Relaxed structures: SnBiSbTe4

Sheets with different numbers of (0001) layers were taken from layered SnBiSbTe4, stacked as in the bulk. Each sheet stands free in vacuum, and its atoms and in-plane lattice relaxed.

A sheet of SnBiSbTe4 (R3m), 1 layer, relaxed in rVV10:
7
Lattice="4.4371 0 0 -2.2186 3.8427 0 0 0 24.3017" pbc="T T F"
Te 0 0 6.459
Bi 2.219 1.281 8.202
Te 0 2.562 10.313
Sn 0 0 12.242
Te 2.219 1.281 14.16
Sb 0 2.562 16.178
Te 0 0 17.842

A sheet of SnBiSbTe4 (R3m), 2 layers, relaxed in rVV10:
14
Lattice="4.4555 0 0 -2.2278 3.8586 0 0 0 38.3341" pbc="T T F"
Te 0 0 6.445
Bi 2.228 1.286 8.177
Te 0 2.572 10.284
Sn 0 0 12.197
Te 2.228 1.286 14.115
Sb 0 2.572 16.115
Te 0 0 17.789
Te 2.228 1.286 20.544
Bi 0 2.572 22.298
Te 0 0 24.39
Sn 2.228 1.286 26.32
Te 0 2.572 28.221
Sb 0 0 30.237
Te 2.228 1.286 31.889
